Relaxed structures: Ge3Si3N8

In Ge3Si3N8, one Ge atom in 6 (site 2 of 3) was replaced by Ga, In or Sb. All runs used one cell of 28 atoms, in which the atoms and the lattice relaxed.

Ga substituting for Ge (site 2 of 3) in Ge3Si3N8 (Pm), 1 in 6, spin-polarized, relaxed in r2SCAN (VASP):
28
Lattice="0 5.989 0 3.9036 0 6.7525 3.998 -2.9945 -6.8072" pbc="T T T"
N 2.897 -1.497 -4.537
N 2.899 1.497 -4.547
Si 3.743 -0.006 -4.069
Si 3.743 3.001 -4.069
N 4.038 0.017 -2.354
N 4.038 2.978 -2.354
N 6.413 -1.497 -2.014
N 6.424 1.497 -2.015
Si 5.597 0.003 -1.587
Si 5.597 2.992 -1.587
Ge 2.603 -0.005 -1.228
Ge 2.603 2.999 -1.228
N 2.614 4.492 -0.267
N 2.586 1.497 -0.232
N 5.424 0.001 0.182
N 5.424 2.993 0.182
Si 5.416 -1.497 1.142
Si 5.401 1.497 1.142
Ge 2.198 1.497 1.547
Ga 2.217 4.492 1.552
N 1.29 0.034 2.031
N 1.29 2.961 2.031
N 3.964 1.497 2.185
N 4.02 4.492 2.203
Ge 4.103 1.497 4.03
Ge 4.123 4.492 4.04
N 4.977 0.009 4.528
N 4.977 2.986 4.528

Ga substituting for Ge (site 2 of 3) in Ge3Si3N8 (Pm), 1 in 6, spin-polarized, relaxed in PBEsol (VASP):
28
Lattice="0 5.9953 0 3.9125 0 6.7597 3.9955 -2.9977 -6.8077" pbc="T T T"
N 2.883 1.499 -4.552
N 2.881 -1.499 -4.542
Si 3.727 -0.006 -4.076
Si 3.727 3.004 -4.076
N 4.035 0.019 -2.354
N 4.035 2.979 -2.354
N 6.422 -1.499 -2.028
N 6.436 1.499 -2.028
Si 5.608 0.004 -1.595
Si 5.608 2.993 -1.595
Ge 2.608 -0.004 -1.212
Ge 2.608 3.002 -1.212
N 2.611 1.499 -0.213
N 2.636 4.497 -0.246
N 5.424 0.001 0.174
N 5.424 2.997 0.174
Si 5.392 -1.499 1.145
Si 5.387 1.499 1.137
Ge 2.206 1.499 1.57
Ga 2.232 4.497 1.579
N 1.288 0.03 2.03
N 1.288 2.968 2.03
N 3.967 1.499 2.196
N 4.019 4.497 2.213
Ge 4.126 1.499 4.032
Ge 4.145 4.497 4.031
N 4.994 0.008 4.549
N 4.994 2.99 4.549

In substituting for Ge (site 2 of 3) in Ge3Si3N8 (Pm), 1 in 6, spin-polarized, relaxed in r2SCAN (VASP):
28
Lattice="0 6.0443 0 3.9418 0 6.7266 4.0901 -3.0221 -6.8126" pbc="T T T"
N 2.932 -1.511 -4.508
N 2.93 1.511 -4.541
Si 3.785 -0.018 -4.092
Si 3.785 3.041 -4.092
N 4.136 0.048 -2.392
N 4.136 2.974 -2.392
N 6.543 1.511 -2.06
N 6.51 -1.511 -2.034
Si 5.694 0.005 -1.61
Si 5.694 3.017 -1.61
Ge 2.691 0.014 -1.274
Ge 2.691 3.008 -1.274
N 2.793 4.533 -0.385
N 2.711 1.511 -0.251
N 5.514 0.003 0.166
N 5.514 3.019 0.166
Si 5.523 -1.511 1.124
Si 5.451 1.511 1.131
Ge 2.198 1.511 1.505
In 2.269 4.533 1.589
N 1.186 0.124 1.952
N 1.186 2.898 1.952
N 3.984 1.511 2.177
N 4.207 4.533 2.259
Ge 4.131 1.511 4.034
Ge 4.213 4.533 4.099
N 5.019 0.03 4.579
N 5.019 2.992 4.579

In substituting for Ge (site 2 of 3) in Ge3Si3N8 (Pm), 1 in 6, spin-polarized, relaxed in PBEsol (VASP):
28
Lattice="0 6.0496 0 3.9507 0 6.7241 4.0887 -3.0248 -6.8039" pbc="T T T"
N 2.915 -1.512 -4.508
N 2.909 1.512 -4.541
Si 3.768 -0.016 -4.099
Si 3.768 3.041 -4.099
N 4.136 0.053 -2.394
N 4.136 2.972 -2.394
N 6.555 1.512 -2.071
N 6.518 -1.512 -2.046
Si 5.706 0.008 -1.617
Si 5.706 3.017 -1.617
Ge 2.701 0.015 -1.256
Ge 2.701 3.01 -1.256
N 2.837 4.537 -0.359
N 2.754 1.512 -0.23
N 5.512 0.003 0.157
N 5.512 3.021 0.157
Si 5.494 -1.512 1.125
Si 5.429 1.512 1.124
Ge 2.209 1.512 1.524
In 2.28 4.537 1.621
N 1.176 0.121 1.929
N 1.176 2.904 1.929
N 3.985 1.512 2.191
N 4.206 4.537 2.269
Ge 4.158 1.512 4.039
Ge 4.237 4.537 4.088
N 5.034 0.029 4.609
N 5.034 2.996 4.609

Sb substituting for Ge (site 2 of 3) in Ge3Si3N8 (Pm), 1 in 6, spin-polarized, relaxed in r2SCAN (VASP):
28
Lattice="0 6.0541 0 3.9841 0 6.6569 4.0446 -3.027 -6.6919" pbc="T T T"
N 2.872 -1.514 -4.416
N 2.855 1.514 -4.442
Si 3.708 -0.02 -4.036
Si 3.708 3.047 -4.036
N 4.147 0.009 -2.354
N 4.147 3.019 -2.354
N 6.51 -1.514 -1.998
N 6.557 1.514 -1.966
Si 5.706 0.002 -1.555
Si 5.706 3.025 -1.555
Ge 2.716 0.001 -1.196
Ge 2.716 3.026 -1.196
N 2.833 1.514 -0.224
N 2.771 4.541 -0.203
N 5.514 0 0.193
N 5.514 3.027 0.193
Si 5.508 -1.514 1.134
Si 5.409 1.514 1.146
Ge 2.226 1.514 1.49
N 1.075 0.121 1.667
N 1.075 2.906 1.667
Sb 2.26 4.541 1.759
N 3.972 1.514 2.2
N 4.237 4.541 2.262
Ge 4.21 1.514 4.03
Ge 4.285 4.541 4.084
N 5.082 0.024 4.609
N 5.082 3.003 4.609

Sb substituting for Ge (site 2 of 3) in Ge3Si3N8 (Pm), 1 in 6, spin-polarized, relaxed in PBEsol (VASP) (doubtful):
28
Lattice="0 6.0645 0 3.9898 0 6.6552 4.0485 -3.0322 -6.6891" pbc="T T T"
N 2.848 -1.516 -4.413
N 2.848 1.516 -4.449
Si 3.696 -0.022 -4.038
Si 3.696 3.054 -4.038
N 4.144 0.009 -2.356
N 4.144 3.023 -2.356
N 6.52 -1.516 -2.02
N 6.562 1.516 -2.01
Si 5.713 0 -1.575
Si 5.713 3.032 -1.575
Ge 2.729 0.001 -1.179
Ge 2.729 3.031 -1.179
N 2.874 1.516 -0.203
N 2.805 4.548 -0.187
N 5.524 0.001 0.178
N 5.524 3.031 0.178
Si 5.495 -1.516 1.118
Si 5.403 1.516 1.13
Ge 2.236 1.516 1.508
N 1.072 0.138 1.669
N 1.072 2.894 1.669
Sb 2.248 4.548 1.783
N 3.982 1.516 2.208
N 4.233 4.548 2.27
Ge 4.23 1.516 4.037
Ge 4.311 4.548 4.087
N 5.093 0.025 4.633
N 5.093 3.007 4.633
